Computed properties of NbW2RuN4 (P-6m2)

This crystal was derived from NbW2MoN4 (P-6m2; itself made from WN by substitution) by replacing Mo by Ru.

r2SCAN: meta-GGA DFT (our DFT code), gave the structure
PBEsol: plane-wave DFT (our DFT code), relaxed for itself
MACE-MPA-0: machine-learned potential, relaxed for itself

Computing times, on virtual CPUs of a shared Intel Xeon (Granite Rapids) server
Method | k-points | One run
r2SCAN (our DFT code) | 15×15×3 | 84 s on 1 CPU
r2SCAN (VASP) | 15×15×3 | not given
PBEsol (our DFT code) | 15×15×3 | 56 s on 1 CPU
TPSS (VASP) | 15×15×3 | not given
MACE-MPA-0 | n/a | under 1 s on 1 CPU
One run is the wall time to compute the 8-atom cell from scratch, at fixed geometry with those k-points, plus any analysis of its bands, orbitals and charges, which differs between methods.

A machine-learned potential finds that this structure, once disturbed, distorts and gains at least 171 meV per atom. The density of states is a broadened average over interpolated bands, and can be 20% or more from the value at the Fermi level itself.

data_NbW2RuN4
_symmetry_space_group_name_H-M 'P-6m2'
_symmetry_Int_Tables_number 187
_cell_length_a 2.878
_cell_length_b 2.878
_cell_length_c 11.595
_cell_angle_alpha 90
_cell_angle_beta 90
_cell_angle_gamma 120
loop_
_atom_site_label
_atom_site_fract_x
_atom_site_fract_y
_atom_site_fract_z
N1 0.6667 0.3333 0.1277
N2 0.6667 0.3333 0.356
Nb1 0 0 0
Ru1 0 0 0.5
W1 0 0 0.2488

At 0 K, PBEsol finds it unstable, with imaginary vibration at the zone centre (down to 183i cm⁻¹).

Property | r2SCAN | PBEsol | MACE-MPA-0
Formation energy (eV/atom) | −0.335 | −0.401 | −0.319
Volume per atom (Å³) | 10.40 | 10.22 | 10.21
Density of states at E_F (states/eV per atom) | 0.32 | 0.33 | n/a
Highest phonon at Γ (cm⁻¹) | n/a | 664 | 554

It has no band gap in r2SCAN, and the states at the Fermi level are mainly Ru d.